Relaxed structures: WMoSe6

Hydrostatic pressure was applied to WMoSe6. The atoms and the lattice relaxed at each pressure.

WMoSe6 (Pmma), unstable to distortion according to a learned potential, relaxed in PBE+D3(BJ) (VASP):
{"group": "Pmma", "cell": {"a": 9.241, "b": 9.203, "c": 6.036}, "sites": [["Mo", "2e", 0.25, 0, 0.1138], ["Se", "2a", 0, 0, 0], ["Se", "2b", 0, 0.5, 0], ["Se", "2e", 0.25, 0, 0.4857], ["Se", "2f", 0.25, 0.5, 0.4919], ["Se", "4k", 0.25, 0.2366, 0.9164], ["W", "2f", 0.25, 0.5, 0.8676]]}

WMoSe6 (Pmma), unstable to distortion according to a learned potential, relaxed in optB88-vdW (CP2K):
{"group": "Pmma", "cell": {"a": 9.361, "b": 9.333, "c": 6.252}, "sites": [["Mo", "2e", 0.25, 0, 0.1097], ["Se", "2a", 0, 0, 0], ["Se", "2b", 0, 0.5, 0], ["Se", "2e", 0.25, 0, 0.4721], ["Se", "2f", 0.25, 0.5, 0.5069], ["Se", "4k", 0.25, 0.2375, 0.9164], ["W", "2f", 0.25, 0.5, 0.8713]]}

WMoSe6 (Pmma), at 0.5 GPa, relaxed in PBE+D3(BJ) (VASP):
{"group": "Pmma", "cell": {"a": 9.21, "b": 9.171, "c": 5.959}, "sites": [["Mo", "2e", 0.25, 0, 0.1159], ["Se", "2a", 0, 0, 0], ["Se", "2b", 0, 0.5, 0], ["Se", "2e", 0.25, 0, 0.4925], ["Se", "2f", 0.25, 0.5, 0.4845], ["Se", "4k", 0.25, 0.2361, 0.9139], ["W", "2f", 0.25, 0.5, 0.8648]]}

WMoSe6 (Pmma), at 0.5 GPa, relaxed in optB88-vdW (CP2K):
{"group": "Pmma", "cell": {"a": 9.328, "b": 9.299, "c": 6.149}, "sites": [["Mo", "2e", 0.25, 0, 0.1123], ["Se", "2a", 0, 0, 0], ["Se", "2b", 0, 0.5, 0], ["Se", "2e", 0.25, 0, 0.4804], ["Se", "2f", 0.25, 0.5, 0.4975], ["Se", "4k", 0.25, 0.2373, 0.9139], ["W", "2f", 0.25, 0.5, 0.868]]}

WMoSe6 (Pmma), at 1 GPa, relaxed in PBE+D3(BJ) (VASP):
{"group": "Pmma", "cell": {"a": 9.186, "b": 9.144, "c": 5.898}, "sites": [["Mo", "2e", 0.25, 0, 0.1184], ["Se", "2a", 0, 0, 0], ["Se", "2b", 0, 0.5, 0], ["Se", "2e", 0.25, 0, 0.4982], ["Se", "2f", 0.25, 0.5, 0.4792], ["Se", "4k", 0.25, 0.2362, 0.9135], ["W", "2f", 0.25, 0.5, 0.8635]]}

WMoSe6 (Pmma), at 1 GPa, relaxed in optB88-vdW (CP2K):
{"group": "Pmma", "cell": {"a": 9.299, "b": 9.27, "c": 6.07}, "sites": [["Mo", "2e", 0.25, 0, 0.1145], ["Se", "2a", 0, 0, 0], ["Se", "2b", 0, 0.5, 0], ["Se", "2e", 0.25, 0, 0.4869], ["Se", "2f", 0.25, 0.5, 0.4904], ["Se", "4k", 0.25, 0.2372, 0.9125], ["W", "2f", 0.25, 0.5, 0.8656]]}

WMoSe6 (Pmma), at 2 GPa, relaxed in PBE+D3(BJ) (VASP):
{"group": "Pmma", "cell": {"a": 9.144, "b": 9.099, "c": 5.779}, "sites": [["Mo", "2e", 0.25, 0, 0.1221], ["Se", "2a", 0, 0, 0], ["Se", "2b", 0, 0.5, 0], ["Se", "2e", 0.25, 0, 0.5088], ["Se", "2f", 0.25, 0.5, 0.4677], ["Se", "4k", 0.25, 0.2364, 0.9127], ["W", "2f", 0.25, 0.5, 0.8598]]}

WMoSe6 (Pmma), at 2 GPa, relaxed in optB88-vdW (CP2K):
{"group": "Pmma", "cell": {"a": 9.249, "b": 9.215, "c": 5.951}, "sites": [["Mo", "2e", 0.25, 0, 0.1183], ["Se", "2a", 0, 0, 0], ["Se", "2b", 0, 0.5, 0], ["Se", "2e", 0.25, 0, 0.4971], ["Se", "2f", 0.25, 0.5, 0.4795], ["Se", "4k", 0.25, 0.237, 0.9108], ["W", "2f", 0.25, 0.5, 0.8619]]}
